Relaxed structures: LaRhGe2

One point defect at a time was put into LaRhGe2: Rh vacancy; La vacancy. The perfect cell has 32 atoms. Its lattice was held, and the atoms relaxed.

LaRhGe2 (Cmcm), relaxed in r2SCAN:
{"group": "Cmcm", "cell": {"a": 4.401, "b": 17.281, "c": 4.352}, "sites": [["Ge", "4c", 0, 0.2499, 0.25], ["Ge", "4c", 0, 0.4586, 0.75], ["La", "4c", 0, 0.1082, 0.75], ["Rh", "4c", 0, 0.319, 0.75]]}

LaRhGe2 (Cmcm), relaxed in PBEsol:
{"group": "Cmcm", "cell": {"a": 4.338, "b": 17.153, "c": 4.329}, "sites": [["Ge", "4c", 0, 0.2502, 0.25], ["Ge", "4c", 0, 0.4593, 0.75], ["La", "4c", 0, 0.1085, 0.75], ["Rh", "4c", 0, 0.3197, 0.75]]}

A neutral Rh vacancy in LaRhGe2 (Cmcm), 32-atom cell, relaxed in r2SCAN:
31
Lattice="-8.801 0 0 4.4005 0 -8.7033 2.2003 -8.6406 4.3517" pbc="T T T"
Ge 2.2 -0.785 -7.615
Ge -2.2 -0.683 -7.615
Rh 0.044 -5.496 -5.464
Rh 4.345 -5.491 -5.484
Ge -2.203 -4.342 -5.431
Ge 2.194 -4.285 -5.435
La -4.402 -1.884 -5.444
La -0.002 -1.869 -5.441
La -2.218 -6.787 -3.292
Ge -4.401 -4.355 -3.264
Ge 0 -4.337 -3.264
Rh -2.203 -3.129 -3.266
Rh 2.203 -3.129 -3.261
Ge -6.6 -0.704 -3.253
Ge -2.201 -0.704 -3.275
La 2.218 -6.787 -3.236
Ge -0.003 -7.912 -1.091
Ge 4.403 -7.924 -1.117
Rh -0.044 -5.496 -1.064
Ge -2.194 -4.285 -1.093
Ge 2.203 -4.342 -1.097
La -4.399 -1.884 -1.084
La 0.002 -1.869 -1.086
Rh -4.345 -5.491 -1.043
La -2.2 -6.792 1.088
La 2.2 -6.803 1.088
Ge -4.465 -4.315 1.097
Ge 0.065 -4.315 1.079
Rh -6.601 -3.105 1.088
Ge -4.397 -7.912 3.266
Ge -0.002 -7.924 3.293

A neutral Rh vacancy in LaRhGe2 (Cmcm), 32-atom cell, relaxed in PBEsol:
31
Lattice="-8.6766 0 0 4.3383 0 -8.6586 2.1691 -8.5763 4.3293" pbc="T T T"
Ge 2.169 -0.881 -7.576
Ge -2.169 -0.684 -7.576
Ge 2.171 -4.2 -5.498
Rh 0.051 -5.459 -5.441
Rh 4.286 -5.471 -5.45
Ge -2.172 -4.304 -5.392
La -4.319 -1.866 -5.402
La -0.019 -1.855 -5.405
La -2.182 -6.73 -3.256
Rh 2.172 -3.105 -3.278
Ge -6.509 -0.692 -3.254
La 2.182 -6.73 -3.238
Ge -4.338 -4.326 -3.247
Ge 0 -4.31 -3.247
Rh -2.172 -3.105 -3.216
Ge -2.167 -0.692 -3.24
Ge 0.009 -7.861 -1.081
Ge 4.328 -7.89 -1.129
Rh -0.051 -5.459 -1.053
Ge 2.172 -4.304 -1.102
La -4.358 -1.866 -1.092
La 0.019 -1.855 -1.089
Rh -4.286 -5.471 -1.044
Ge -2.171 -4.2 -0.996
La -2.169 -6.761 1.082
La 2.169 -6.722 1.082
Ge -4.325 -4.243 1.082
Ge -0.013 -4.243 1.083
Rh -6.507 -3.095 1.082
Ge -4.347 -7.861 3.246
Ge 0.01 -7.89 3.293

A neutral La vacancy in LaRhGe2 (Cmcm), 32-atom cell, relaxed in r2SCAN:
31
Lattice="-8.801 0 0 4.4005 0 -8.7033 2.2003 -8.6406 4.3517" pbc="T T T"
Ge -2.2 -0.698 -7.615
Ge 2.2 -0.666 -7.615
Ge 2.202 -4.374 -5.509
La 0.003 -1.87 -5.46
Rh -0.01 -5.508 -5.436
Rh 4.411 -5.514 -5.434
Ge -2.201 -4.296 -5.44
La -4.404 -1.859 -5.42
La -2.192 -6.767 -3.253
La 2.192 -6.767 -3.275
Ge -4.401 -4.323 -3.264
Ge 0 -4.298 -3.264
Rh 2.211 -3.146 -3.295
Ge -6.693 -0.735 -3.27
Ge -2.108 -0.735 -3.257
Rh -2.211 -3.146 -3.233
Ge -0.069 -7.924 -1.059
Ge 4.471 -7.921 -1.066
Rh -4.411 -5.514 -1.094
Rh 0.01 -5.508 -1.091
Ge 2.201 -4.296 -1.087
La -4.398 -1.859 -1.107
La -0.003 -1.87 -1.067
Ge -2.202 -4.374 -1.019
La 2.2 -6.771 1.088
Ge -4.356 -4.351 1.079
Ge -0.045 -4.351 1.097
Rh -6.601 -3.121 1.088
Rh -2.2 -3.073 1.088
Ge -4.332 -7.924 3.235
Ge -0.07 -7.921 3.242

A neutral La vacancy in LaRhGe2 (Cmcm), 32-atom cell, relaxed in PBEsol:
31
Lattice="-8.6766 0 0 4.3383 0 -8.6586 2.1691 -8.5763 4.3293" pbc="T T T"
Ge -2.169 -0.67 -7.576
Ge 2.169 -0.654 -7.576
Ge 2.173 -4.336 -5.464
Rh -0.012 -5.476 -5.405
Rh 4.353 -5.489 -5.407
Ge -2.171 -4.259 -5.419
La -4.343 -1.86 -5.396
La 0.005 -1.859 -5.442
La -2.162 -6.711 -3.257
Rh 2.183 -3.11 -3.27
La 2.162 -6.711 -3.237
Ge -4.338 -4.3 -3.247
Ge 0 -4.261 -3.247
Rh -2.183 -3.11 -3.224
Ge -6.63 -0.721 -3.249
Ge -2.047 -0.721 -3.245
Ge -0.102 -7.871 -1.051
Ge 4.441 -7.876 -1.055
Rh -4.353 -5.489 -1.087
Rh 0.012 -5.476 -1.089
Ge 2.171 -4.259 -1.075
La -4.334 -1.86 -1.098
La -0.005 -1.859 -1.052
Ge -2.173 -4.336 -1.03
La 2.169 -6.717 1.082
Ge -4.306 -4.319 1.074
Ge -0.032 -4.319 1.091
Rh -6.507 -3.075 1.082
Rh -2.169 -3.051 1.082
Ge -4.237 -7.871 3.216
Ge -0.102 -7.876 3.22
